Relaxed structures: Li2Zn2GaSb

Biaxial strain was applied to Li2Zn2GaSb in the (001) plane. Positive strain is tensile. Indices refer to the conventional cell of the ordered crystal (Pm). The atoms and the rest of the lattice relaxed, so that the only stress is the imposed one.

Li2Zn2GaSb (Pm), -1.2% biaxial strain in the (001) plane, relaxed in PBE:
{"group": "Pm", "cell": {"a": 7.628, "b": 4.36, "c": 9.868, "beta": 90.81}, "sites": [["Ga", "1a", 0.3238, 0, 0.3423], ["Ga", "1b", 0.177, 0.5, 0.9799], ["Ga", "1b", 0.8295, 0.5, 0.6521], ["Li", "1a", 0.0046, 0, 0.8419], ["Li", "1a", 0.9883, 0, 0.5224], ["Li", "1a", 0.9955, 0, 0.1738], ["Li", "1b", 0.4918, 0.5, 0.8167], ["Li", "1b", 0.5014, 0.5, 0.4834], ["Li", "1b", 0.5126, 0.5, 0.1618], ["Sb", "1a", 0.3305, 0, 0.6278], ["Sb", "1a", 0.6594, 0, 0.9876], ["Sb", "1b", 0.8501, 0.5, 0.3579], ["Zn", "1a", 0.3106, 0, 0.0457], ["Zn", "1a", 0.6478, 0, 0.3084], ["Zn", "1a", 0.6775, 0, 0.694], ["Zn", "1b", 0.1496, 0.5, 0.7164], ["Zn", "1b", 0.19, 0.5, 0.2584], ["Zn", "1b", 0.8599, 0.5, 0.0294]]}

Li2Zn2GaSb (Pm), -2.4% biaxial strain in the (001) plane, relaxed in PBE:
{"group": "Pm", "cell": {"a": 7.535, "b": 4.307, "c": 9.904, "beta": 90.84}, "sites": [["Ga", "1a", 0.3235, 0, 0.3434], ["Ga", "1b", 0.1795, 0.5, 0.9767], ["Ga", "1b", 0.8289, 0.5, 0.6519], ["Li", "1a", 0.0038, 0, 0.8427], ["Li", "1a", 0.9853, 0, 0.5253], ["Li", "1a", 0.9886, 0, 0.1726], ["Li", "1b", 0.4924, 0.5, 0.8151], ["Li", "1b", 0.5035, 0.5, 0.4829], ["Li", "1b", 0.5199, 0.5, 0.1638], ["Sb", "1a", 0.3291, 0, 0.6264], ["Sb", "1a", 0.6554, 0, 0.9866], ["Sb", "1b", 0.8554, 0.5, 0.3576], ["Zn", "1a", 0.3075, 0, 0.0559], ["Zn", "1a", 0.6496, 0, 0.3131], ["Zn", "1a", 0.6755, 0, 0.694], ["Zn", "1b", 0.1494, 0.5, 0.7157], ["Zn", "1b", 0.1928, 0.5, 0.2517], ["Zn", "1b", 0.8599, 0.5, 0.0245]]}

Li2Zn2GaSb (Pm), -3.6% biaxial strain in the (001) plane, relaxed in PBE:
{"group": "Pm", "cell": {"a": 7.443, "b": 4.254, "c": 9.95, "beta": 90.96}, "sites": [["Ga", "1a", 0.3232, 0, 0.3444], ["Ga", "1b", 0.1822, 0.5, 0.9742], ["Ga", "1b", 0.8283, 0.5, 0.6521], ["Li", "1a", 0.0027, 0, 0.8433], ["Li", "1a", 0.9817, 0, 0.5283], ["Li", "1a", 0.982, 0, 0.1705], ["Li", "1b", 0.493, 0.5, 0.8131], ["Li", "1b", 0.5056, 0.5, 0.4828], ["Li", "1b", 0.5273, 0.5, 0.1663], ["Sb", "1a", 0.3272, 0, 0.6248], ["Sb", "1a", 0.6514, 0, 0.9851], ["Sb", "1b", 0.8611, 0.5, 0.3577], ["Zn", "1a", 0.3049, 0, 0.0638], ["Zn", "1a", 0.6516, 0, 0.3188], ["Zn", "1a", 0.6733, 0, 0.6939], ["Zn", "1b", 0.1491, 0.5, 0.7159], ["Zn", "1b", 0.1956, 0.5, 0.2457], ["Zn", "1b", 0.8599, 0.5, 0.0192]]}

Li2Zn2GaSb (Pm), -3.6% biaxial strain in the (001) plane, other dimensions held, relaxed in PBE:
{"group": "Pm", "cell": {"a": 7.443, "b": 4.254, "c": 9.837, "beta": 90.81}, "sites": [["Ga", "1a", 0.3225, 0, 0.3449], ["Ga", "1b", 0.1823, 0.5, 0.9747], ["Ga", "1b", 0.8283, 0.5, 0.6516], ["Li", "1a", 0.0032, 0, 0.8432], ["Li", "1a", 0.9836, 0, 0.5267], ["Li", "1a", 0.985, 0, 0.172], ["Li", "1b", 0.4931, 0.5, 0.8137], ["Li", "1b", 0.5047, 0.5, 0.4826], ["Li", "1b", 0.5234, 0.5, 0.1646], ["Sb", "1a", 0.328, 0, 0.6262], ["Sb", "1a", 0.6534, 0, 0.9855], ["Sb", "1b", 0.8581, 0.5, 0.3573], ["Zn", "1a", 0.3064, 0, 0.0625], ["Zn", "1a", 0.65, 0, 0.3145], ["Zn", "1a", 0.6744, 0, 0.6939], ["Zn", "1b", 0.1487, 0.5, 0.7156], ["Zn", "1b", 0.1942, 0.5, 0.2479], ["Zn", "1b", 0.8607, 0.5, 0.0228]]}
